Crystal record: PbSnCl4 (P4/nmm)

This crystal was built from PbSnF4 (P4/nmm) by replacing F by Cl.

We optimised the atoms and lattice with plane-wave r2SCAN+rVV10 in our DFT code, keeping the symmetry. For comparison we relaxed it with rVV10 (our DFT code).

Computing times, on virtual CPUs of a shared Intel Xeon (Granite Rapids) server
Method | k-points | One run
r2SCAN+rVV10 (our DFT code) | 5×5×2 | 83 s on 1 CPU
r2SCAN+rVV10 (VASP) | 5×5×2 | not given
rVV10 (our DFT code) | 5×5×2 | 66 s on 1 CPU
One run is the wall time to compute the 12-atom cell from scratch, at fixed geometry with those k-points, plus any analysis of its bands, orbitals and charges, which differs between methods.

A machine-learned potential finds that this structure, once disturbed, distorts and gains at least 106 meV per atom. Spin-orbit coupling is left out of the properties listed below, though the crystal holds Pb. In rVV10, the valence edge lies off the points of symmetry and was only roughly located, which at times puts the hole mass 10% or more off.

Band gap (eV): r2SCAN+rVV10 gives 2.10, rVV10 gives 1.79
Formation energy (eV/atom): r2SCAN+rVV10 gives −1.225, rVV10 gives −1.203
Volume per atom (Å³): r2SCAN+rVV10 gives 25.90, rVV10 gives 26.75
Harmonic-mean electron mass (m_e): r2SCAN+rVV10 gives 0.368, rVV10 gives 0.364
Harmonic-mean hole mass (m_e): rVV10 gives 1.33
Highest TO phonon at Γ (cm⁻¹): rVV10 gives 243

In r2SCAN+rVV10 the gap is indirect; the valence edge is mainly Cl p and Sn s; the conduction edge is mainly Pb p and Sn p.

At 0 K, rVV10 finds it unstable, with imaginary vibration at the zone centre (down to 54i cm⁻¹).

The crystal is tetragonal (P4/nmm). Its primitive cell in fractional coordinates:
a, b, c = 5.324, 5.324, 10.963 Å; α, β, γ = 90°, 90°, 90°
Cl 0 0.5 0.3333
Cl 0.5 0 0.6667
Cl 0.5 0.5 0.5
Cl 0 0 0.5
Cl 0 0 0.1644
Cl 0.5 0.5 0.1644
Cl 0.5 0.5 0.8356
Cl 0 0 0.8356
Sn 0 0.5 0.1014
Sn 0.5 0 0.8986
Pb 0 0.5 0.6257
Pb 0.5 0 0.3743

Sn has 5 Cl at 2.54 to 2.75 Å.